Relaxed structures from a DFT study of Sb on Mg's site in MgO (Fm-3m)

They can include metastable forms and reference structures, such as a clean host or a free molecule. Learned potentials proposed many of the starting structures, and made any amorphous part.

A periodic cell (Mg79O80Sb, charge -1), relaxed in r2SCAN:
160
Lattice="-4.204 8.408 8.408 -8.408 8.408 -4.204 -4.204 -8.408 8.408" pbc="T T T"
Mg -8.425 6.23 -2.09
O -6.303 6.313 -2.1
O -8.592 8.222 -1.845
O -4.257 2.14 -0.006
Mg -2.189 2.128 -0.026
Mg -8.414 4.191 0.015
O -6.316 4.21 0.001
Mg -4.228 4.222 -0.009
O -8.413 6.259 0.048
Mg -6.322 6.307 -0.004
Mg -8.436 8.386 0.073
O -4.253 0.006 2.128
Mg -2.179 -0.014 2.115
O -10.503 2.11 2.109
Mg -8.408 2.096 2.105
O -6.312 2.11 2.105
Mg -4.218 2.109 2.098
O -2.1 2.11 2.101
Mg -10.518 4.206 2.098
O -8.408 4.195 2.117
Mg -6.308 4.209 2.105
O -4.213 4.206 2.098
O -10.513 6.307 2.108
Mg -8.409 6.291 2.114
O -6.307 6.307 2.1
Mg -10.526 8.405 2.106
O -8.416 8.404 2.109
Mg -6.31 8.406 2.097
O -10.513 10.503 2.094
Mg -8.412 10.514 2.099
Mg -10.516 12.601 2.087
O -10.246 -0.194 4.021
Mg -6.299 -2.119 4.198
O -4.212 -2.096 4.19
Mg -2.104 -2.103 4.199
Mg -8.331 -0.024 4.184
O -6.302 0.002 4.209
Mg -4.221 0 4.208
O -2.155 0 4.246
O -8.389 2.111 4.214
Mg -6.3 2.117 4.205
O -4.212 2.105 4.197
Mg -2.109 2.096 4.195
Mg -10.449 2.164 4.244
O -10.504 4.225 4.209
Mg -8.389 4.221 4.211
O -6.302 4.216 4.208
Mg -4.202 4.212 4.204
Mg -10.5 6.314 4.202
O -8.397 6.31 4.207
Mg -6.284 6.323 4.211
O -4.197 6.293 4.173
O -10.513 8.407 4.192
Mg -8.395 8.407 4.205
O -6.315 8.41 4.171
O -12.609 10.489 4.199
Mg -10.498 10.498 4.194
O -8.409 10.502 4.184
Mg -12.608 12.531 4.2
O -10.475 12.561 4.197
O -12.563 14.46 4.245
Sb -12.377 0.251 4.431
Mg -6.31 -4.203 6.299
O -4.205 -4.149 6.25
Mg -8.412 -2.106 6.293
O -6.31 -2.094 6.301
Mg -4.208 -2.091 6.284
O -8.395 0.008 6.312
Mg -6.306 0 6.311
O -4.219 0 6.31
Mg -8.376 2.129 6.325
O -6.3 2.102 6.306
Mg -4.205 2.098 6.292
O -12.606 4.223 6.303
Mg -10.486 4.237 6.322
O -8.376 4.237 6.304
Mg -6.28 4.225 6.319
O -4.198 4.178 6.285
Mg -12.613 6.312 6.304
O -10.51 6.313 6.299
Mg -8.386 6.33 6.317
O -6.276 6.335 6.321
O -12.601 8.407 6.29
Mg -10.509 8.407 6.288
O -8.429 8.412 6.282
Mg -6.254 8.431 6.347
Mg -12.609 10.501 6.313
O -10.515 10.502 6.298
Mg -8.418 10.505 6.29
O -12.61 12.563 6.337
Mg -10.512 12.602 6.301
O -8.418 12.612 6.298
Mg -10.457 0.043 6.355
Mg -12.573 2.162 6.357
O -10.413 2.198 6.395
Mg -4.181 6.356 6.352
O -4.416 -6.032 8.199
O -6.365 -4.147 8.402
Mg -4.231 -4.121 8.378
O -8.426 -2.087 8.403
Mg -6.328 -2.091 8.399
O -4.208 -2.084 8.401
O -10.51 0.008 8.419
Mg -8.405 0.003 8.413
O -6.306 0 8.407
Mg -4.206 -0.001 8.401
O -12.609 2.107 8.417
Mg -10.492 2.124 8.43
O -8.389 2.103 8.424
Mg -6.306 2.1 8.409
Mg -12.613 4.214 8.412
O -10.51 4.223 8.422
Mg -8.393 4.221 8.406
O -6.314 4.18 8.406
O -12.608 6.302 8.395
Mg -10.513 6.303 8.407
O -8.429 6.3 8.403
Mg -6.25 6.358 8.42
O -14.673 8.409 8.355
Mg -12.597 8.404 8.391
O -10.518 8.411 8.392
Mg -8.483 8.413 8.399
O -6.553 8.462 8.448
O -12.609 10.506 8.411
Mg -10.521 10.524 8.405
Mg -14.691 8.391 10.432
Mg -6.312 -4.203 10.495
Mg -8.412 -2.11 10.5
O -6.306 -2.099 10.498
O -8.403 0.002 10.489
Mg -6.293 0 10.497
O -10.511 2.102 10.502
Mg -8.402 2.116 10.498
O -6.298 2.097 10.502
O -12.609 4.197 10.498
Mg -10.51 4.209 10.507
O -8.414 4.206 10.499
Mg -6.309 4.198 10.499
O -14.706 6.267 10.465
Mg -12.612 6.303 10.506
O -10.511 6.306 10.505
Mg -8.416 6.304 10.494
O -6.343 6.271 10.509
O -12.565 8.408 10.462
Mg -10.512 8.41 10.503
Mg -8.401 0.001 12.529
O -6.302 -4.213 12.595
Mg -6.311 -2.111 12.596
Mg -10.514 2.095 12.595
O -8.402 2.135 12.557
Mg -6.302 2.104 12.6
Mg -12.598 4.186 12.604
O -10.507 4.196 12.598
Mg -8.407 4.219 12.588
O -6.307 4.2 12.609
Mg -14.696 6.226 12.591
O -12.564 6.255 12.607
O -8.355 0.053 14.461
Mg -8.427 2.129 14.627
O -10.554 2.109 14.663

A periodic cell (Mg79O80Sb, atomic moments summing to 0.6 μB), relaxed in r2SCAN:
160
Lattice="-4.204 8.408 8.408 -8.408 8.408 -4.204 -4.204 -8.408 8.408" pbc="T T T"
O -4.205 4.204 -2.102
O -6.297 6.299 -2.09
Mg -8.406 6.232 -2.046
O -8.476 8.317 -1.916
O -4.239 2.136 0
Mg -2.162 2.175 -0.005
Mg -8.41 4.188 0.02
O -6.311 4.209 0.006
Mg -4.223 4.224 0.002
O -8.412 6.275 0.036
Mg -6.31 6.305 0.012
Mg -8.423 8.395 0.062
Mg -6.307 0 2.102
O -4.237 0.002 2.123
O -10.505 2.11 2.105
Mg -8.403 2.104 2.11
O -6.31 2.107 2.108
Mg -4.217 2.109 2.104
O -2.104 2.112 2.109
Mg -10.509 4.215 2.104
O -8.406 4.202 2.115
Mg -6.306 4.207 2.108
O -4.207 4.208 2.109
O -10.512 6.31 2.109
Mg -8.408 6.297 2.114
O -6.305 6.307 2.109
Mg -10.52 8.407 2.108
O -8.411 8.406 2.109
Mg -6.307 8.408 2.102
O -10.511 10.503 2.102
Mg -8.409 10.513 2.102
Mg -10.508 12.599 2.099
Mg -2.164 0.001 2.154
O -10.324 -0.095 4.143
O -2.102 -4.205 4.204
Mg -6.3 -2.114 4.2
O -4.207 -2.095 4.194
Mg -2.106 -2.107 4.213
Sb -12.603 0.016 4.214
Mg -8.349 -0.015 4.2
O -6.306 -0.002 4.209
Mg -4.222 0.002 4.213
O -2.134 -0.002 4.232
Mg -10.502 2.13 4.195
O -8.4 2.105 4.21
Mg -6.303 2.108 4.207
O -4.207 2.104 4.203
Mg -2.104 2.104 4.21
O -10.504 4.225 4.206
Mg -8.404 4.208 4.211
O -6.304 4.208 4.211
Mg -4.202 4.204 4.206
O -2.102 4.204 4.203
Mg -10.502 6.315 4.206
O -8.4 6.308 4.21
Mg -6.298 6.309 4.207
O -4.201 6.303 4.198
O -10.509 8.407 4.201
Mg -8.405 8.407 4.199
O -6.307 8.408 4.192
Mg -10.497 10.497 4.203
O -8.401 10.5 4.199
Mg -12.599 12.523 4.215
O -10.474 12.565 4.203
O -12.53 14.477 4.283
Mg -6.311 -4.189 6.301
O -4.205 -4.158 6.269
Mg -8.403 -2.106 6.307
O -6.308 -2.093 6.305
Mg -4.208 -2.091 6.294
Mg -10.489 -0.014 6.331
O -8.401 -0.001 6.316
Mg -6.307 0 6.314
O -4.212 -0.001 6.311
Mg -12.625 2.131 6.314
O -10.528 2.089 6.289
Mg -8.408 2.1 6.303
O -6.307 2.099 6.307
Mg -4.205 2.093 6.299
O -12.614 4.225 6.311
Mg -10.514 4.211 6.302
O -8.408 4.204 6.306
Mg -6.301 4.199 6.311
O -4.202 4.182 6.3
Mg -12.613 6.315 6.313
O -10.51 6.309 6.304
Mg -8.407 6.309 6.31
O -6.287 6.322 6.325
Mg -4.191 6.283 6.303
O -12.606 8.408 6.301
Mg -10.511 8.408 6.298
O -8.417 8.409 6.295
Mg -6.323 8.424 6.286
Mg -12.61 10.498 6.317
O -10.51 10.502 6.306
Mg -8.415 10.513 6.303
O -12.612 12.566 6.341
Mg -10.507 12.596 6.31
O -4.298 -6.067 8.319
O -6.345 -4.157 8.408
Mg -4.219 -4.115 8.395
O -8.418 -2.091 8.412
Mg -6.322 -2.09 8.408
O -4.207 -2.08 8.408
O -10.51 0 8.42
Mg -8.412 0.001 8.413
O -6.309 0 8.411
Mg -4.205 0 8.408
O -12.616 2.105 8.414
Mg -10.519 2.1 8.406
O -8.417 2.1 8.403
Mg -6.315 2.093 8.406
O -4.203 2.08 8.408
Mg -12.614 4.205 8.407
O -10.512 4.2 8.401
Mg -8.412 4.202 8.402
O -6.313 4.182 8.407
O -12.611 6.304 8.408
Mg -10.514 6.3 8.404
O -8.418 6.302 8.403
Mg -6.31 6.284 8.418
O -14.684 8.409 8.38
Mg -12.595 8.406 8.398
O -10.511 8.41 8.402
Mg -8.467 8.422 8.411
O -12.61 10.504 8.418
Mg -10.517 10.522 8.411
O -6.49 8.496 8.463
Mg -6.309 -4.191 10.512
Mg -8.409 -2.105 10.509
O -6.307 -2.095 10.51
O -8.407 0.002 10.503
Mg -6.298 0.001 10.504
O -10.512 2.1 10.503
Mg -8.409 2.11 10.499
O -6.306 2.097 10.503
O -12.61 4.2 10.503
Mg -10.511 4.201 10.504
O -8.412 4.206 10.497
Mg -6.309 4.193 10.509
O -14.713 6.295 10.502
Mg -12.601 6.299 10.507
O -10.508 6.301 10.503
Mg -8.415 6.303 10.502
O -6.313 6.297 10.508
Mg -14.657 8.406 10.456
O -12.582 8.406 10.488
Mg -6.306 -2.105 12.606
Mg -8.395 0.012 12.552
Mg -10.509 2.103 12.6
O -8.405 2.132 12.577
Mg -6.303 2.106 12.603
Mg -12.595 4.184 12.61
O -10.506 4.199 12.605
Mg -8.407 4.22 12.592
Mg -14.657 6.23 12.614
O -12.578 6.271 12.611
O -8.348 0.084 14.532
O -10.524 2.11 14.699
Mg -8.414 2.173 14.656

A periodic cell (Mg79O80Sb, charge +2, atomic moments summing to 0.9 μB), relaxed in r2SCAN:
160
Lattice="-4.204 8.408 8.408 -8.408 8.408 -4.204 -4.204 -8.408 8.408" pbc="T T T"
O -4.204 4.204 -2.102
O -6.321 6.319 -2.116
O -8.408 8.408 -2.085
Mg -8.409 6.237 -2.033
Sb -0.001 0.001 0
O -4.21 2.099 -0.001
Mg -2.17 2.171 -0.001
Mg -8.409 4.191 0.014
O -6.311 4.207 -0.002
Mg -4.218 4.217 -0.001
Mg -10.515 6.302 0.014
O -8.409 6.31 0.006
Mg -6.302 6.3 0.014
O -10.506 8.408 0.005
Mg -10.515 10.515 0.014
Mg -8.411 8.408 0.063
Mg -6.306 0 2.102
O -4.207 0 2.095
O -10.524 2.089 2.117
Mg -8.394 2.108 2.098
O -6.306 2.102 2.102
Mg -4.218 2.108 2.106
O -2.088 2.089 2.087
Mg -10.504 4.219 2.099
O -8.41 4.202 2.107
Mg -6.306 4.204 2.102
O -4.202 4.202 2.097
O -10.509 6.308 2.104
Mg -8.408 6.303 2.111
O -6.306 6.306 2.102
Mg -10.515 8.408 2.112
O -8.407 8.408 2.112
Mg -6.306 8.408 2.102
O -10.509 10.508 2.104
Mg -8.408 10.513 2.111
Mg -10.504 12.597 2.099
Mg -2.17 0 2.17
O -2.102 -4.204 4.204
Mg -6.297 -2.105 4.204
O -4.198 -2.099 4.2
O -10.494 0 4.204
Mg -8.345 0 4.207
O -6.296 0 4.203
Mg -4.215 0 4.217
O -8.402 2.098 4.205
Mg -6.297 2.105 4.204
O -4.198 2.1 4.2
Mg -10.442 2.172 4.205
O -10.514 4.21 4.206
Mg -8.394 4.217 4.205
O -6.301 4.207 4.206
Mg -4.203 4.191 4.19
O -2.102 4.204 4.204
Mg -10.508 6.316 4.205
O -8.403 6.309 4.21
Mg -6.31 6.301 4.19
O -4.203 6.31 4.198
O -10.509 8.408 4.207
Mg -8.421 8.408 4.193
O -6.299 8.408 4.201
Mg -10.508 10.5 4.205
O -8.403 10.507 4.21
O -10.513 12.606 4.206
Mg -4.203 6.237 6.238
Mg -6.374 8.408 6.239
Mg -6.309 -4.189 6.3
O -4.202 -4.198 6.309
Mg -8.394 -2.107 6.311
O -6.303 -2.1 6.305
Mg -4.203 -2.092 6.304
O -8.403 0 6.302
Mg -6.296 0 6.311
O -4.201 0 6.305
O -10.525 2.089 6.292
Mg -8.394 2.107 6.311
O -6.304 2.1 6.305
Mg -4.203 2.092 6.304
O -12.614 4.21 6.303
Mg -10.507 4.219 6.312
O -8.408 4.204 6.306
Mg -6.309 4.189 6.3
O -4.202 4.198 6.31
Mg -12.613 6.316 6.308
O -10.513 6.308 6.307
Mg -8.422 6.302 6.301
O -6.291 6.319 6.32
O -12.615 8.408 6.307
Mg -10.52 8.408 6.301
O -8.413 8.408 6.31
Mg -12.613 10.5 6.308
O -10.513 10.508 6.307
Mg -8.422 10.515 6.301
O -12.614 12.606 6.303
Mg -10.507 12.597 6.312
Mg -10.442 0 6.374
Mg -12.613 2.172 6.374
O -4.204 -6.288 8.408
O -6.303 -4.198 8.406
Mg -4.204 -4.138 8.408
O -8.413 -2.099 8.402
Mg -6.308 -2.092 8.407
O -4.204 -2.091 8.408
O -10.517 0 8.412
Mg -8.395 0 8.419
O -6.307 0 8.405
Mg -4.204 0 8.408
O -12.613 2.099 8.414
Mg -10.506 2.108 8.422
O -8.412 2.099 8.402
Mg -6.308 2.092 8.407
O -4.204 2.091 8.408
Mg -4.204 4.139 8.408
Mg -12.613 4.217 8.422
O -10.515 4.202 8.406
Mg -8.422 4.191 8.407
O -6.302 4.198 8.406
Mg -6.374 6.237 8.408
O -12.618 6.309 8.412
Mg -10.519 6.303 8.408
O -8.414 6.31 8.407
O -4.204 6.289 8.408
Mg -12.601 8.408 8.395
O -10.52 8.408 8.409
Mg -8.471 8.408 8.405
O -6.323 8.408 8.408
O -12.618 10.508 8.412
Mg -10.519 10.513 8.408
Mg -14.646 8.408 10.442
Mg -6.312 -4.189 10.513
Mg -8.408 -2.105 10.501
O -6.307 -2.1 10.508
O -8.409 0 10.501
Mg -6.301 0 10.5
O -10.51 2.102 10.51
Mg -8.408 2.105 10.501
O -6.307 2.101 10.508
O -12.614 4.207 10.515
Mg -10.51 4.204 10.51
O -8.406 4.207 10.505
Mg -6.312 4.189 10.514
O -14.728 6.319 10.525
Mg -12.598 6.3 10.506
O -10.51 6.306 10.51
Mg -8.422 6.301 10.514
O -6.292 6.319 10.495
O -12.609 8.408 10.517
Mg -8.405 0 12.549
Mg -6.301 -2.106 12.598
O -6.31 0 12.607
Mg -10.514 2.108 12.598
O -8.407 2.099 12.606
Mg -6.301 2.107 12.598
Mg -12.598 4.191 12.613
O -10.505 4.201 12.614
Mg -8.407 4.217 12.598
Mg -14.645 6.236 12.613
O -12.606 6.309 12.613
Mg -8.407 2.172 14.646
O -8.408 0 14.697
O -10.495 2.089 14.728

A periodic cell (Mg38O39Sb, charge +3), relaxed in HSE06:
78
Lattice="-6.306 4.204 6.306 -6.306 -6.306 4.204 6.306 4.204 6.306" pbc="T T T"
O 0 -0.001 1.976
O -2.088 -2.089 2.083
Mg -2.172 0 2.167
Mg -4.132 -4.137 4.198
O -4.217 -2.104 4.198
Mg -2.101 -2.098 4.198
Mg -4.204 -0.001 4.205
O -2.088 0 4.2
O -4.216 2.115 4.215
Mg -2.098 2.1 4.204
O 0.001 2.082 4.199
Mg 2.1 2.1 4.203
Mg 0.001 0.005 4.268
O -4.216 -4.22 6.286
O -6.305 -2.12 6.284
Mg -4.204 -2.105 6.296
O -2.088 -2.105 6.301
Mg -6.305 -0.07 6.308
O -4.216 -0.002 6.303
Mg -2.101 -0.008 6.303
O 0.001 -0.019 6.318
Mg -4.132 2.032 6.303
O -2.101 2.111 6.306
Mg 0.001 2.106 6.3
O 2.103 2.112 6.306
O -6.306 2.221 6.302
Sb -6.301 4.2 6.303
Mg -6.305 -4.143 6.371
Mg -2.173 -2.106 8.334
Mg 0.001 0.068 8.34
O -8.407 -2.108 8.415
Mg -6.305 -2.102 8.409
O -4.203 -2.109 8.415
Mg -8.404 -0.006 8.404
O -6.305 -0.001 8.385
Mg -4.206 -0.006 8.404
O -2.088 -0.017 8.418
O -4.216 2.115 8.389
Mg -2.098 2.104 8.403
O 0.001 2.1 8.422
Mg 2.1 2.104 8.403
O -2.101 4.207 8.392
Mg 0.001 4.2 8.398
O 2.103 4.207 8.392
Mg -6.305 2.031 8.467
Mg -4.132 4.204 8.473
Mg 0.001 6.241 10.436
O -10.628 -2.103 10.505
Mg -8.336 -2.104 10.505
O -6.304 -2.104 10.505
Mg -4.272 -2.104 10.505
O -1.978 -2.104 10.505
O 0 -0.124 10.504
O -8.407 -0.013 10.501
Mg -6.305 -0.007 10.508
O -4.203 -0.013 10.501
Mg -2.173 0.068 10.504
O -6.305 2.117 10.49
Mg -4.204 2.106 10.505
O -2.088 2.101 10.504
Mg 0.001 2.168 10.499
O -4.216 4.204 10.506
Mg -2.101 4.204 10.511
O 0.001 4.218 10.523
O -2.088 6.319 10.521
Mg -6.305 2.094 12.54
Mg -8.404 -0.002 12.604
O -6.305 0.017 12.608
Mg -4.206 -0.002 12.604
O -2.088 -0.017 12.592
O -4.216 2.099 12.607
Mg -2.101 2.099 12.602
Mg -4.204 4.196 12.608
O -2.088 4.202 12.609
Mg -2.173 6.235 12.609
Mg -4.132 2.098 14.641
O -4.216 4.187 14.724
O -6.305 2.099 14.832

A periodic cell (Mg38O39Sb, charge +2, net moment 1 μB), relaxed in HSE06:
78
Lattice="-6.306 4.204 6.306 -6.306 -6.306 4.204 6.306 4.204 6.306" pbc="T T T"
O -2.092 -2.092 2.087
O 0.001 -0.002 2.104
Mg -2.166 0 2.16
Mg -4.138 -4.143 4.198
O -4.205 -2.098 4.196
Mg -2.098 -2.097 4.202
Mg -4.206 -0.004 4.206
O -2.099 0.001 4.204
Mg 0.001 0.005 4.248
O -4.212 2.111 4.211
Mg -2.096 2.101 4.205
O 0.001 2.096 4.204
Mg 2.098 2.101 4.205
O -4.212 -4.217 6.29
O -6.305 -2.11 6.295
Mg -4.206 -2.102 6.295
O -2.099 -2.107 6.297
Mg -6.305 -0.051 6.308
O -4.205 -0.007 6.305
Mg -2.098 -0.009 6.299
O 0.001 -0.009 6.306
Mg -4.138 2.037 6.303
O -6.305 2.092 6.302
O -2.095 2.101 6.306
Mg 0.001 2.107 6.297
O 2.097 2.101 6.306
Mg -6.305 -4.146 6.364
Mg -2.166 -2.106 8.341
Mg 0.001 0.061 8.344
O -8.401 -2.108 8.405
Mg -6.305 -2.099 8.41
O -4.209 -2.108 8.404
Mg -8.403 -0.007 8.404
O -6.305 -0.006 8.399
Mg -4.208 -0.007 8.404
O -2.092 -0.013 8.414
O -4.212 2.112 8.392
Mg -2.096 2.105 8.403
O 0.001 2.104 8.408
Mg 2.099 2.105 8.403
O -2.095 4.207 8.402
Mg 0.001 4.197 8.397
O 2.097 4.207 8.403
Mg -6.305 2.037 8.464
Mg -4.138 4.204 8.467
Mg 0.001 6.245 10.443
O -10.502 -2.104 10.506
Mg -8.356 -2.104 10.506
O -6.305 -2.104 10.506
Mg -4.254 -2.104 10.506
O -2.109 -2.104 10.506
Sb -0.002 -2.103 10.505
O -8.401 -0.003 10.501
Mg -6.305 -0.008 10.51
O -4.209 -0.003 10.501
O 0.002 0.006 10.505
Mg -2.166 0.06 10.503
O -6.305 2.107 10.501
Mg -4.206 2.107 10.507
O -2.099 2.105 10.503
Mg 0.001 2.149 10.499
O -4.205 4.205 10.511
Mg -2.098 4.2 10.512
O 0.001 4.208 10.512
O -2.092 6.315 10.517
Mg -8.402 -0.002 12.603
O -6.305 0.002 12.603
Mg -4.207 -0.002 12.602
O -2.092 -0.012 12.596
Mg -6.305 2.094 12.559
O -4.205 2.097 12.602
Mg -2.098 2.102 12.601
Mg -4.206 4.195 12.606
O -2.099 4.197 12.611
Mg -2.166 6.242 12.61
Mg -4.138 2.099 14.646
O -6.304 2.1 14.702
O -4.212 4.191 14.721

A periodic cell (Mg38O39Sb, charge +1), relaxed in HSE06:
78
Lattice="-6.306 4.204 6.306 -6.306 -6.306 4.204 6.306 4.204 6.306" pbc="T T T"
O -2.096 -2.092 2.09
Mg -2.157 0.003 2.153
O 0.001 -0.006 2.206
Mg -4.147 -4.151 4.197
O -4.193 -2.09 4.195
Mg -2.097 -2.096 4.202
Mg -4.207 -0.002 4.207
O -2.112 0.001 4.213
Mg -0.001 0.011 4.242
O -4.209 2.109 4.211
Mg -2.094 2.099 4.205
O 0.001 2.114 4.21
Mg 2.096 2.098 4.206
O -4.21 -4.215 6.292
O -6.305 -2.101 6.305
Mg -4.206 -2.104 6.293
O -2.11 -2.107 6.29
Mg -6.305 -0.048 6.312
O -4.194 -0.015 6.306
Mg -2.097 -0.009 6.3
O 0.002 -0.002 6.295
O -6.305 1.988 6.302
Mg -4.146 2.046 6.305
O -2.088 2.092 6.307
Mg 0.001 2.103 6.296
O 2.088 2.091 6.307
O 0.002 4.202 6.303
O 4.094 4.2 6.302
Mg -6.306 -4.157 6.354
O -8.394 -2.109 8.393
Mg -6.305 -2.098 8.408
O -4.216 -2.111 8.393
Mg -2.157 -2.108 8.351
Mg -8.398 -0.006 8.404
O -6.302 -0.012 8.414
Mg -4.207 -0.01 8.405
O -2.092 -0.012 8.411
Mg 0.003 0.052 8.351
O -4.211 2.109 8.396
Mg -2.096 2.106 8.404
O 0 2.111 8.392
Mg 2.096 2.107 8.403
O -2.087 4.207 8.413
Mg 0.001 4.198 8.401
O 2.09 4.208 8.412
Mg -6.307 2.046 8.456
Mg -4.146 4.204 8.457
O -10.395 -2.104 10.505
Mg -8.358 -2.103 10.505
Mg -4.25 -2.104 10.505
O -8.395 0.008 10.501
Mg -6.306 -0.005 10.509
O -4.218 0.007 10.502
Mg -2.158 0.051 10.501
O -0.001 0.111 10.504
O -6.303 2.101 10.513
Mg -4.203 2.107 10.506
O -2.109 2.111 10.501
Mg 0.002 2.145 10.496
O -4.196 4.204 10.518
Mg -2.1 4.199 10.513
O 0 4.199 10.505
O -2.095 6.311 10.516
Mg 0.001 6.253 10.45
Mg -8.401 -0.001 12.601
O -6.305 -0.013 12.595
Mg -4.209 -0.001 12.603
O -2.095 -0.008 12.596
Mg -6.305 2.09 12.566
O -4.193 2.097 12.595
Mg -2.097 2.103 12.599
Mg -4.205 4.196 12.606
O -2.109 4.19 12.612
Mg -2.16 6.25 12.611
O -6.305 2.1 14.601
Mg -4.147 2.097 14.656
O -4.207 4.192 14.718
Sb -6.307 2.101 16.811

A periodic cell (Mg38O39Sb, net moment 1 μB), relaxed in HSE06:
78
Lattice="-6.306 4.204 6.306 -6.306 -6.306 4.204 6.306 4.204 6.306" pbc="T T T"
O -2.103 -2.101 2.106
Mg -2.152 0.007 2.158
O -0.051 -0.08 2.284
Sb -6.286 -6.285 4.224
Mg -4.192 -4.178 4.199
O -4.193 -2.09 4.204
Mg -2.102 -2.096 4.211
Mg -4.203 0.003 4.223
O -2.118 0.006 4.231
O -4.201 2.103 4.205
Mg -2.09 2.107 4.213
O 0.008 2.116 4.207
Mg 2.103 2.111 4.218
Mg -0.002 0.009 4.26
Mg -6.307 -4.177 6.315
O -4.207 -4.213 6.299
O -6.296 -2.102 6.312
Mg -4.193 -2.106 6.302
O -2.1 -2.11 6.306
Mg -6.291 -0.072 6.333
O -4.17 -0.037 6.317
Mg -2.092 -0.011 6.312
O 0.012 0.024 6.293
Mg -4.144 2.038 6.317
O -2.065 2.08 6.311
Mg 0.011 2.112 6.302
O 2.108 2.105 6.313
O -4.012 4.116 6.255
Mg -2.038 4.199 6.304
O -6.216 1.872 6.391
O -8.376 -2.101 8.389
Mg -6.297 -2.104 8.41
O -4.207 -2.107 8.405
Mg -2.12 -2.087 8.396
Mg -8.398 -0.002 8.415
Mg -4.204 -0.005 8.416
O -2.109 0.005 8.403
Mg 0.001 0.072 8.362
O -4.188 2.111 8.422
Mg -2.091 2.119 8.411
O 0.006 2.148 8.376
Mg 2.103 2.115 8.411
Mg -4.169 4.203 8.437
O -2.088 4.223 8.424
Mg 0.003 4.219 8.418
O 2.083 4.215 8.438
O -6.301 -0.033 8.45
Mg -6.298 2.041 8.461
O -0.092 0.243 10.424
O -6.3 -2.096 10.516
Mg -4.254 -2.086 10.523
O -8.402 0.009 10.515
Mg -6.305 0.002 10.527
O -4.229 0.033 10.517
Mg -2.156 0.075 10.509
O -6.306 2.089 10.535
Mg -4.204 2.125 10.516
O -2.127 2.152 10.51
Mg -0.006 2.186 10.493
O -4.194 4.226 10.522
Mg -2.099 4.222 10.527
O 0.002 4.215 10.515
O -2.083 6.33 10.533
Mg 0.015 6.296 10.52
O -2.277 -2.009 10.568
Mg -8.394 0.006 12.613
O -6.302 -0.002 12.621
Mg -4.205 0.007 12.615
O -2.093 0.009 12.622
Mg -6.292 2.104 12.57
O -4.177 2.108 12.598
Mg -2.092 2.111 12.604
Mg -4.19 4.211 12.617
O -2.103 4.203 12.624
Mg -2.095 6.297 12.63
O -6.247 2.189 14.549
Mg -4.144 2.105 14.669
O -4.192 4.213 14.724

A periodic cell (Mg38O39Sb, charge -1), relaxed in HSE06:
78
Lattice="-6.306 4.204 6.306 -6.306 -6.306 4.204 6.306 4.204 6.306" pbc="T T T"
O -2.134 -2.135 2.111
Mg -2.174 -0.009 2.123
O -0.174 -0.173 2.35
O -4.204 -2.103 4.21
Mg -2.094 -2.086 4.202
Mg -4.22 -0.004 4.214
O -2.145 0.003 4.238
O -4.203 2.074 4.174
Mg -2.105 2.099 4.206
O 0.012 2.116 4.209
Mg -4.129 -4.146 4.253
Mg -0.015 0.003 4.268
Mg 2.14 2.14 4.25
Sb -6.063 -6.05 4.44
O -3.941 4.012 6.132
O -6.289 -2.11 6.297
Mg -4.159 -2.087 6.334
O -2.083 -2.089 6.295
Mg -6.306 -0.072 6.317
O -4.186 -0.037 6.312
Mg -2.103 -0.014 6.309
O 0.016 0.025 6.28
Mg -4.181 2.03 6.299
O -2.054 2.061 6.306
Mg 0.009 2.103 6.3
O 2.095 2.092 6.314
Mg -2.026 4.184 6.29
Mg 2.035 4.21 6.317
Mg -6.257 -4.147 6.367
O -4.093 -4.119 6.413
O -6.256 1.858 6.36
Mg -0.016 0.023 8.334
O -8.36 -2.107 8.361
Mg -6.296 -2.098 8.407
O -4.218 -2.085 8.422
Mg -8.412 -0.014 8.402
O -6.309 -0.035 8.445
Mg -4.212 -0.006 8.411
O -2.145 0.004 8.375
Mg -6.317 2.037 8.423
O -4.2 2.127 8.411
Mg -2.098 2.107 8.405
O 0 2.149 8.36
Mg 2.091 2.095 8.403
O -2.087 4.228 8.421
Mg -0.002 4.221 8.425
O 2.066 4.2 8.439
Mg -2.047 -2.076 8.47
Mg -4.13 4.26 8.468
O -0.221 0.258 10.306
O -6.307 -2.099 10.51
O -8.395 0.003 10.519
Mg -6.309 0.003 10.522
O -4.243 0.039 10.514
Mg -2.187 0.027 10.494
O -6.306 2.074 10.535
Mg -4.21 2.129 10.502
O -2.147 2.162 10.501
Mg -0.021 2.169 10.476
O -4.196 4.237 10.52
Mg -2.089 4.233 10.54
O -0.005 4.199 10.507
O -2.337 -2.05 10.563
O -2.052 6.339 10.564
Mg 0.026 6.36 10.581
Mg -8.359 0.035 12.649
O -6.3 -0.015 12.611
Mg -4.216 -0.003 12.611
O -2.088 0.002 12.614
Mg -6.292 2.096 12.557
O -4.171 2.105 12.579
Mg -2.097 2.097 12.588
Mg -4.183 4.214 12.615
O -2.112 4.191 12.621
Mg -2.04 6.36 12.645
O -6.253 2.154 14.492
Mg -4.176 2.087 14.647
O -4.202 4.2 14.734
